Relaxed structures: Cu2ZnSnS4

In Cu2ZnSnS4, every Sn atom was replaced by Ti or Ge. Each began in the structure of Cu2ZnSnS4, and the atoms and the lattice relaxed within its symmetry.

Cu2ZnGeS4 (I-42m), held on the lattice of Cu2ZnSnS4, relaxed in PBEsol:
{"group": "I-42m", "cell": {"a": 5.372, "c": 10.757}, "sites": [["Cu", "4d", 0, 0.5, 0.25], ["Ge", "2b", 0, 0, 0.5], ["S", "8i", 0.2429, 0.2429, 0.3716], ["Zn", "2a", 0, 0, 0]]}
